ZrW2CrMo2N6 (P312)

This crystal was derived from ZrW2Mo3N6 (P312; itself made from MoN by substitution) by replacing 33.3% of the Mo by Cr in an ordered pattern.

We optimised the atoms and lattice with plane-wave PBEsol in VASP, keeping the symmetry. For comparison we relaxed it with the machine-learned potential MACE-MPA-0 and MS-PBEl (VASP).

Computing times, on virtual CPUs of a shared Intel Xeon server
Method | k-points | One run
PBEsol (VASP) | 8×8×6 | not given
r2SCAN (Quantum ESPRESSO) | 8×8×6 | 10 min on 16 CPUs
MS-PBEl (VASP) | 8×8×6 | not given
sX-LDA (VASP) | 4×4×3 | not given
HSE06 (VASP) | 4×4×3 | not given
MACE-MPA-0 | n/a | under 1 s on 1 CPU
PBEsol+DMFT (w2dynamics) | 10×10×8 | not given
One run is the wall time to compute the 12-atom cell from scratch, at fixed geometry with those k-points, plus any analysis of its bands, orbitals and charges, which differs between methods. DMFT's k-points and times are for primitive cells, which can have fewer atoms, and one run covers its bands and all the iterations of its loop.

A machine-learned potential finds that this structure, once disturbed, distorts and gains at least 10 meV per atom. The properties listed below are for a state with no moment on Cr. MS-PBEl is a meta-GGA “made simple”, meant for molecules on metals. The density of states is a broadened average over interpolated bands, and can be 20% or more from the value at the Fermi level itself.

data_ZrW2CrMo2N6
_symmetry_space_group_name_H-M 'P312'
_symmetry_Int_Tables_number 149
_cell_length_a 4.942
_cell_length_b 4.942
_cell_length_c 5.636
_cell_angle_alpha 90
_cell_angle_beta 90
_cell_angle_gamma 120
loop_
_atom_site_label
_atom_site_fract_x
_atom_site_fract_y
_atom_site_fract_z
N1 0.3385 0.0048 0.2604
Zr1 0 0 0
Cr1 0 0 0.5
Mo1 0.3333 0.6667 0
Mo2 0.3333 0.6667 0.5
W1 0.6667 0.3333 0
W2 0.6667 0.3333 0.5

Method | Formation energy (eV/atom) | Volume per atom (Å³) | Bulk modulus (GPa) | Density of states within 0.4 eV of E_F (states/eV per atom)
PBEsol | −0.699 | 9.94 | n/a | 0.49
MACE-MPA-0 | −0.453 | 10.16 | 321 | n/a
MS-PBEl | −0.331 | 10.13 | n/a | 0.48

It has no band gap in PBEsol, and the states at the Fermi level are mainly Mo d, Cr d and W d. Dynamical mean-field theory (PBEsol+DMFT in w2dynamics; U = 5.7 eV and J = 0.7 eV on Cr d; U = 3.7 eV and J = 0.53 eV on Mo d; a static U of 6 eV on N p) describes the paramagnet at 600 K. Such results depend on U and J, and some true Mott insulators stay metals. The paramagnet is a Fermi liquid. It has a mass enhancement of 1.2 and no large unscreened d moment.

At 0 K, MACE-MPA-0 finds it unstable, with imaginary vibration in a supercell of 48 atoms (down to 40i cm⁻¹).